Crystal record: C5H4I2OS2 (C2/c)

This crystal was built from C5H4Br2OS2 (C2/c) by replacing Br by I.

Method
We optimised the atoms and lattice with plane-wave r2SCAN+D3(BJ) in our DFT code, keeping the symmetry. For comparison we relaxed it with the hybrid HSE06+D3(BJ) (our DFT code) and rVV10 (our DFT code).

Computing times, on virtual CPUs of a shared AMD EPYC server
Method | k-points | One run
r2SCAN+D3(BJ) (our DFT code) | 3×3×3 | 69 s on 1 CPU
rVV10 (our DFT code) | 3×3×3 | 41 s on 1 CPU
r2SCAN+D3(BJ)-ATM (our DFT code) | 3×3×3 | 30 s on 1 CPU
DD-r2SCANH+SOC (our DFT code) | 2×2×2 | 2.6 min on 6 CPUs
HSE06+D3(BJ) (our DFT code) | 2×2×2 | 1.7 min on 1 CPU
One run is the wall time to compute the 28-atom cell from scratch, at fixed geometry with those k-points, plus any analysis of its bands, orbitals and charges, which differs between methods. One run of DD-r2SCANH+SOC (our DFT code) leaves out the run for its permittivity. Semilocal runs correct the energies, forces and stresses of HSE06+D3(BJ) (our DFT code) for a coarse k-mesh, and a single run's time leaves them out.

Spin-orbit coupling is left out of the properties listed below, though the crystal holds I. The formation energy's elemental references include diamond-cubic C, the I2 molecule and the S8 molecule. HSE06+D3(BJ) (our DFT code): In tests on layered crystals, this functional made a layer's own lattice about 1% too small, and put the layers about 3% too close. The HSE06+D3(BJ) k-mesh is coarse, which can put its gap about 0.05 eV off.

Properties
Band gap (eV): r2SCAN+D3(BJ) gives 2.15, HSE06+D3(BJ) gives 2.96, rVV10 gives 1.69
Formation energy (eV/atom): r2SCAN+D3(BJ) gives −0.170, HSE06+D3(BJ) gives −0.163, rVV10 gives −0.206
Volume per atom (Å³): r2SCAN+D3(BJ) gives 16.14, HSE06+D3(BJ) gives 15.84, rVV10 gives 15.94
Bulk modulus (GPa): r2SCAN+D3(BJ) gives 12, HSE06+D3(BJ) gives 12, rVV10 gives 15

In r2SCAN+D3(BJ) the gap is direct; the valence edge is mainly C p, S p and I p; the conduction edge is mainly C p and I p. TASK in the program GPAW has no result, as it didn't converge within the allowed steps.

Stability
At 0 K, rVV10 finds no imaginary vibration at the zone centre.

Structure
The crystal is monoclinic, C2/c (No. 15), with a = 15.533 Å, b = 7.958 Å, c = 7.564 Å, β = 104.7°. Its sites are H 8f (0.1285, 0.285, 0.030), 8f (0.4514, 0.086, 0.121); C 4e (0, 0.167, 1/4), 8f (0.4591, 0.348, 0.190), 8f (0.4100, 0.197, 0.110); O 4e (0, 0.319, 1/4); S 8f (0.0894, 0.042, 0.376); I 8f (0.3072, 0.124, 0.249).